Relaxed structures: Co3Ge2

Films of Co3Ge2 with (11-20) faces were cut to different thicknesses. Each has the bulk's composition, and bare surfaces. The in-plane lattice was held at the bulk's, and all atoms relaxed.

Co3Ge2 (P-6m2), spin-polarized, relaxed in PBE:
{"group": "P-6m2", "cell": {"a": 3.93, "c": 4.868}, "sites": [["Co", "1b", 0, 0, 0.5], ["Co", "2i", "2/3", "1/3", 0.2417], ["Ge", "1a", 0, 0, 0], ["Ge", "1d", "1/3", "2/3", 0.5]]}

The (11-20) surface of Co3Ge2 (P-6m2), 3.9 Å film, spin-polarized, relaxed in PBE:
10
Lattice="4.8676 0 0 0 6.8067 0 0 0 14.9649" pbc="T T F"
Ge 2.434 0.914 6.275
Co 2.434 3.477 6.383
Ge 0 3.628 6.393
Co 1.216 5.633 6.917
Co 3.652 5.633 6.917
Co 1.216 2.23 8.048
Co 3.652 2.23 8.048
Co 2.434 0.074 8.582
Ge 0 0.224 8.572
Ge 2.434 4.318 8.69

The (11-20) surface of Co3Ge2 (P-6m2), 5.9 Å film, spin-polarized, relaxed in PBE:
15
Lattice="4.8676 0 0 0 6.8067 0 0 0 16.9298" pbc="T T F"
Ge 2.434 1.017 6.289
Co 2.434 3.37 6.45
Ge 0 3.526 6.615
Co 1.206 5.667 6.679
Co 3.662 5.667 6.679
Ge 0 0.089 8.465
Co 2.434 0.07 8.465
Co 1.195 2.259 8.465
Co 3.673 2.259 8.465
Ge 2.434 4.475 8.465
Ge 0 3.526 10.314
Co 1.206 5.667 10.251
Co 3.662 5.667 10.251
Co 2.434 3.37 10.479
Ge 2.434 1.017 10.641

The (11-20) surface of Co3Ge2 (P-6m2), 7.9 Å film, spin-polarized, relaxed in PBE:
20
Lattice="4.8676 0 0 0 6.8067 0 0 0 18.8947" pbc="T T F"
Ge 2.434 1.03 6.347
Co 2.434 3.398 6.416
Ge 0 3.558 6.579
Co 1.201 5.682 6.675
Co 3.667 5.682 6.675
Co 1.188 2.248 8.376
Co 3.68 2.248 8.376
Ge 2.434 4.505 8.44
Co 2.434 0.009 8.496
Ge 0 0.001 8.57
Ge 0 3.405 10.325
Co 2.434 3.412 10.398
Ge 2.434 1.101 10.455
Co 1.188 5.651 10.518
Co 3.68 5.651 10.518
Co 1.201 2.279 12.22
Co 3.667 2.279 12.22
Ge 0 0.154 12.316
Ge 2.434 4.433 12.547
Co 2.434 6.802 12.478
